Relaxed structures: CsNaPb2Br6

One point defect at a time was put into CsNaPb2Br6: Br vacancy (site 2 of 2); Na interstitial; Li interstitial. The perfect cell has 30 atoms. Its lattice was held, and the atoms relaxed.

A neutral Br vacancy (site 2 of 2) in CsNaPb2Br6 (R3), 30-atom cell, spin-polarized, relaxed in r2SCAN:
29
Lattice="-3.9766 6.8877 0 3.9766 6.8877 0 0 0 -20.8752" pbc="T T T"
Cs -3.925 6.837 -20.853
Pb 0.041 9.16 -19.509
Br 2.682 9.012 -18.052
Br -1.377 6.977 -18.031
Br -1.113 11.456 -18.009
Na 0.062 4.561 -16.67
Pb -3.923 6.907 -16.257
Br 0.588 2.369 -14.592
Br -2.118 5.16 -14.609
Br 1.647 6.233 -14.608
Cs -0.013 9.23 -13.501
Pb 0.002 4.703 -12.49
Br -1.223 6.776 -10.958
Br -1.425 2.717 -10.773
Br 2.561 4.629 -10.715
Na -0.037 0.265 -9.954
Pb 0.081 9.589 -8.893
Br 1.861 7.353 -7.721
Br -2.402 8.336 -7.661
Cs -0.293 4.574 -7.383
Pb 3.88 6.875 -5.607
Br 2.451 4.495 -4.373
Br -1.22 2.222 -4.223
Br -1.357 6.648 -4.181
Na -0.064 9.1 -2.845
Pb 0.035 4.565 -2.449
Br 0.558 6.928 -0.79
Br 1.645 10.658 -0.829
Br -2.113 9.798 -0.744

A neutral Br vacancy (site 2 of 2) in CsNaPb2Br6 (R3), 30-atom cell, spin-polarized, relaxed in PBEsol:
29
Lattice="-3.9416 6.8271 0 3.9416 6.8271 0 0 0 -20.5916" pbc="T T T"
Cs 0.014 13.569 -20.552
Pb 0.024 9.054 -19.277
Br -1.417 6.905 -17.795
Br 2.658 8.914 -17.824
Br -1.052 11.373 -17.732
Na 0.06 4.549 -16.438
Pb -3.889 6.886 -16.033
Br 1.625 6.219 -14.38
Br 0.554 2.413 -14.346
Br -2.081 5.215 -14.346
Cs 0.007 9.227 -13.394
Pb 0.033 4.738 -12.291
Br -1.025 6.938 -10.779
Br -1.461 2.806 -10.564
Br 2.603 4.576 -10.597
Na 0.009 0.315 -9.869
Pb 0.057 9.498 -8.749
Br 1.818 7.285 -7.664
Br -2.388 8.258 -7.554
Cs -0.25 4.488 -7.166
Pb 3.844 6.674 -5.608
Br 2.359 4.39 -4.356
Br -1.159 2.14 -4.163
Br -1.377 6.481 -4.16
Na -0.065 8.942 -2.843
Pb 0 4.442 -2.438
Br 0.521 6.829 -0.764
Br 1.568 10.535 -0.833
Br -2.117 9.647 -0.732

A neutral Na interstitial in CsNaPb2Br6 (R3), 30-atom cell, spin-polarized, relaxed in r2SCAN:
31
Lattice="-3.9766 6.8877 0 3.9766 6.8877 0 0 0 -20.8752" pbc="T T T"
Na 0 4.592 -19.801
Pb 0 9.184 -19.479
Br -1.144 2.356 -18.129
Br 2.509 4.719 -18.129
Br -1.365 6.701 -18.129
Na 0 4.592 -16.352
Pb 0 0 -16.314
Br 0.523 2.331 -14.55
Br -2.219 5.269 -14.55
Br 1.696 6.175 -14.55
Cs 0 9.184 -13.705
Pb 0 4.592 -12.487
Br -1.368 2.444 -10.925
Br 2.543 4.481 -10.925
Br -1.176 6.85 -10.925
Na 0 0 -9.691
Pb 0 9.184 -9.284
Br 1.841 7.57 -7.609
Br -2.318 8.396 -7.609
Br 0.477 11.584 -7.609
Cs 0 4.592 -7.349
Pb 0 0 -5.606
Br -1.298 2.374 -4.179
Br 2.57 4.576 -4.179
Br -1.271 6.825 -4.179
Na 0 9.184 -2.806
Pb 0 4.592 -2.697
Br 0.469 6.953 -0.667
Br -2.167 9.893 -0.667
Br 1.698 10.705 -0.667
Cs 0 0 -0.086

A neutral Na interstitial in CsNaPb2Br6 (R3), 30-atom cell, spin-polarized, relaxed in PBEsol:
31
Lattice="-3.9416 6.8271 0 3.9416 6.8271 0 0 0 -20.5916" pbc="T T T"
Na 0 4.551 -19.532
Pb 0 9.103 -19.22
Br -1.148 2.302 -17.89
Br 2.522 4.681 -17.89
Br -1.374 6.67 -17.89
Pb 0 0 -16.101
Na 0 4.551 -16.123
Br 0.541 2.305 -14.34
Br -2.216 5.206 -14.34
Br 1.675 6.143 -14.34
Cs 0 9.103 -13.466
Pb 0 4.551 -12.338
Br -1.379 2.448 -10.77
Br 2.511 4.409 -10.77
Br -1.133 6.797 -10.77
Na 0 0 -9.573
Pb 0 9.103 -9.148
Br 1.823 7.489 -7.496
Br -2.309 8.331 -7.496
Br 0.486 11.489 -7.496
Cs 0 4.551 -7.249
Pb 0 0 -5.526
Br -1.264 2.38 -4.142
Br 2.513 4.543 -4.142
Br -1.249 6.732 -4.142
Na 0 9.103 -2.82
Pb 0 4.551 -2.634
Br 0.484 6.905 -0.662
Br -2.146 9.783 -0.662
Br 1.662 10.621 -0.662
Cs 0 0 -0.08

A neutral Li interstitial in CsNaPb2Br6 (R3), 30-atom cell, spin-polarized, relaxed in r2SCAN:
31
Lattice="-3.9766 6.8877 0 3.9766 6.8877 0 0 0 -20.8752" pbc="T T T"
Li 0 4.592 -19.988
Pb 0 9.184 -18.452
Br -0.899 2.344 -18.292
Br 2.396 4.937 -18.292
Br -1.497 6.494 -18.292
Na 0 4.592 -16.485
Pb 0 0 -16.403
Br 0.52 2.344 -14.639
Br -2.207 5.265 -14.639
Br 1.687 6.166 -14.639
Cs 0 9.184 -13.82
Pb 0 4.592 -12.531
Br -1.392 2.434 -11.051
Br 2.565 4.465 -11.051
Br -1.173 6.876 -11.051
Na 0 0 -9.765
Pb 0 9.184 -9.312
Br 1.796 7.486 -7.72
Br -2.368 8.477 -7.72
Br 0.572 11.587 -7.72
Cs 0 4.592 -6.819
Pb 0 0 -5.59
Br -1.478 6.934 -4.022
Br 2.687 9.028 -4.022
Br -1.209 11.588 -4.022
Pb 0 4.592 -2.509
Na 0 9.184 -2.491
Cs 0 0 -0.558
Br 1.71 3.131 -0.648
Br -2.12 3.841 -0.648
Br 0.41 6.803 -0.648

A neutral Li interstitial in CsNaPb2Br6 (R3), 30-atom cell, spin-polarized, relaxed in PBEsol:
31
Lattice="-3.9416 6.8271 0 3.9416 6.8271 0 0 0 -20.5916" pbc="T T T"
Li 0 4.551 -19.689
Pb 0 9.103 -18.459
Br -0.904 2.296 -18.061
Br 2.405 4.896 -18.061
Br -1.501 6.462 -18.061
Na 0 4.551 -16.265
Pb 0 0 -16.205
Br 0.507 2.323 -14.423
Br -2.184 5.226 -14.423
Br 1.676 6.105 -14.423
Cs 0 9.103 -13.69
Pb 0 4.551 -12.382
Br -1.131 6.869 -10.931
Br 2.5 9.24 -10.931
Br -1.369 11.199 -10.931
Na 0 0 -9.664
Pb 0 9.103 -9.194
Br 1.78 7.384 -7.604
Br -2.379 8.421 -7.604
Br 0.599 11.504 -7.604
Cs 0 4.551 -6.647
Pb 0 0 -5.535
Br -1.236 2.154 -3.937
Br 2.694 4.679 -3.937
Br -1.458 6.821 -3.937
Na 0 9.103 -2.468
Pb 0 4.551 -2.422
Cs 0 0 -0.557
Br 1.717 3.08 -0.556
Br -2.133 3.8 -0.556
Br 0.416 6.774 -0.556
